Relaxed structures: PbSi5C6

In PbSi5C6, every Pb atom was replaced by Ge or Sn. Each began in the structure of PbSi5C6, and the atoms and the lattice relaxed within its symmetry.

GeSi5C6 (P3m1), held on the lattice of PbSi5C6, relaxed in PBE (VASP):
{"group": "P3m1", "cell": {"a": 3.194, "c": 15.879}, "sites": [["C", "1a", 0, 0, 0.1198], ["C", "1a", 0, 0, 0.6265], ["C", "1b", "1/3", "2/3", 0.2975], ["C", "1b", "1/3", "2/3", 0.9556], ["C", "1c", "2/3", "1/3", 0.4612], ["C", "1c", "2/3", "1/3", 0.791], ["Ge", "1b", "1/3", "2/3", 0.1662], ["Si", "1a", 0, 0, 0.5025], ["Si", "1a", 0, 0, 0.9967], ["Si", "1b", "1/3", "2/3", 0.832], ["Si", "1c", "2/3", "1/3", 0.3375], ["Si", "1c", "2/3", "1/3", 0.6674]]}
